Relaxed structures: Hf3ZrO8

A uniaxial stress strained Hf3ZrO8 along [010]. Positive strain is tensile. Indices refer to the conventional cell of the ordered crystal (Amm2). On the tetragonal axes of the simpler crystal in which Zr and Hf aren't told apart, [010] is of the type <100>. The atoms and the rest of the lattice relaxed, so that the only stress is the imposed one.

Hf3ZrO8 (Amm2), -0.8% uniaxial strain along [010], relaxed in PBEsol (VASP):
{"group": "Amm2", "cell": {"a": 3.578, "b": 7.063, "c": 10.293}, "sites": [["Hf", "2a", 0, 0, 0.0011], ["Hf", "4e", 0.5, 0.2496, 0.7495], ["O", "2b", 0.5, 0, 0.1004], ["O", "2b", 0.5, 0, 0.3508], ["O", "2b", 0.5, 0, 0.6026], ["O", "2b", 0.5, 0, 0.8514], ["O", "4d", 0, 0.2475, 0.1496], ["O", "4d", 0, 0.2484, 0.8978], ["Zr", "2a", 0, 0, 0.4997]]}

Hf3ZrO8 (Amm2), -1.6% uniaxial strain along [010], relaxed in PBEsol (VASP):
{"group": "Amm2", "cell": {"a": 3.596, "b": 7.006, "c": 10.302}, "sites": [["Hf", "2a", 0, 0, 0.0016], ["Hf", "4e", 0.5, 0.2496, 0.7491], ["O", "2b", 0.5, 0, 0.1001], ["O", "2b", 0.5, 0, 0.3512], ["O", "2b", 0.5, 0, 0.6023], ["O", "2b", 0.5, 0, 0.8519], ["O", "4d", 0, 0.2475, 0.1499], ["O", "4d", 0, 0.2484, 0.8974], ["Zr", "2a", 0, 0, 0.5001]]}

Hf3ZrO8 (Amm2), -2.4% uniaxial strain along [010], relaxed in PBEsol (VASP):
{"group": "Amm2", "cell": {"a": 3.613, "b": 6.949, "c": 10.312}, "sites": [["Hf", "2a", 0, 0, 0.0021], ["Hf", "4e", 0.5, 0.2495, 0.7486], ["O", "2b", 0.5, 0, 0.0999], ["O", "2b", 0.5, 0, 0.3517], ["O", "2b", 0.5, 0, 0.602], ["O", "2b", 0.5, 0, 0.8523], ["O", "4d", 0, 0.2474, 0.1502], ["O", "4d", 0, 0.2484, 0.897], ["Zr", "2a", 0, 0, 0.5004]]}

Hf3ZrO8 (Amm2), -2.4% uniaxial strain along [010], other dimensions held, relaxed in PBEsol (VASP):
{"group": "Amm2", "cell": {"a": 3.561, "b": 6.949, "c": 10.284}, "sites": [["Hf", "2a", 0, 0, 0.0014], ["Hf", "4e", 0.5, 0.2496, 0.7492], ["O", "2b", 0.5, 0, 0.1015], ["O", "2b", 0.5, 0, 0.3527], ["O", "2b", 0.5, 0, 0.6037], ["O", "2b", 0.5, 0, 0.8535], ["O", "4d", 0, 0.2476, 0.1485], ["O", "4d", 0, 0.2485, 0.8959], ["Zr", "2a", 0, 0, 0.5]]}
